CrMg2AuN (P4/mmm)

This crystal was modelled from CrMn2AuN (P4/mmm) by replacing Mn by Mg.

We optimised the atoms and lattice with plane-wave PBEsol in VASP, keeping the symmetry. We then ran the hybrid HSE06 (VASP) and MVS (VASP) on the result. For comparison we relaxed it with the machine-learned potential PET-OMat-S.

Computing times, on virtual CPUs of a shared Intel Xeon server
Method | k-points | One run
PBEsol (VASP) | 10×10×11 | not given
MVS (VASP) | 10×10×11 | not given
HSE06 (VASP) | 8×8×10 | not given
PET-OMat-S | n/a | under 1 s on 1 CPU
PBEsol+DMFT (w2dynamics) | 14×12×12 | 6.3 min on 8 CPUs
One run is the wall time to compute the 5-atom cell from scratch, at fixed geometry with those k-points, plus any analysis of its bands, orbitals and charges, which differs between methods. HSE06 (VASP) takes its exact exchange from every second k-point along each axis. DMFT's k-points and times are for primitive cells, which can have fewer atoms, and one run covers its bands and all the iterations of its loop.

HSE06 tends to make a metal's bands too wide and its moments too large, so a GGA is often nearer to measurement. MVS is the meta-GGA “made very simple”, a forerunner of SCAN. The density of states is a broadened average over interpolated bands, and can be 20% or more from the value at the Fermi level itself. Bulk CrMg2AuN was computed with parallel spins. At its relaxed geometry under PBEsol, the lower of two antiparallel starts ends about 45 meV per magnetic atom lower, so the moment, gap and stability given are not the ground state's.

Formation energy (eV/atom): PBEsol gives −0.463, PET-OMat-S gives −0.462
Spin moment per atom (μB): PBEsol gives 0.48, HSE06 gives 0.62, MVS gives 0.60
Volume per atom (Å³): PBEsol gives 13.99, PET-OMat-S gives 14.48
Bulk modulus (GPa): PBEsol gives 94, PET-OMat-S gives 85
Density of states at E_F (states/eV per atom): PBEsol gives 0.52, HSE06 gives 0.23, MVS gives 0.36
Shear modulus (GPa): PBEsol gives 62, PET-OMat-S gives 53
Debye temperature from elasticity (K): PBEsol gives 397, PET-OMat-S gives 369

It has no band gap in PBEsol, and the states at the Fermi level are mainly Cr d. It has none in HSE06 either. Dynamical mean-field theory (PBEsol+DMFT in w2dynamics; U = 5.7 eV and J = 0.7 eV on Cr d; a static U of 6 eV on N p) describes the paramagnet at 600 K. Such results depend on U and J, and some true Mott insulators stay metals. The paramagnet is a bad metal, in which d electrons of Cr scatter too strongly to form quasiparticles, so it has no mass enhancement. It has unscreened d moments of up to 3.5 μB.

At 0 K, PET-OMat-S finds it unstable, with imaginary vibration in a supercell of 40 atoms (down to 123i cm⁻¹).

The crystal is tetragonal (P4/mmm). Its primitive cell in POSCAR format:
CrMg2AuN
1.0
4.3212 0 0
0 4.3212 0
0 0 3.7468
N Cr Mg Au
1 1 2 1
Direct
0 0 0.5
0 0 0
0 0.5 0.5
0.5 0 0.5
0.5 0.5 0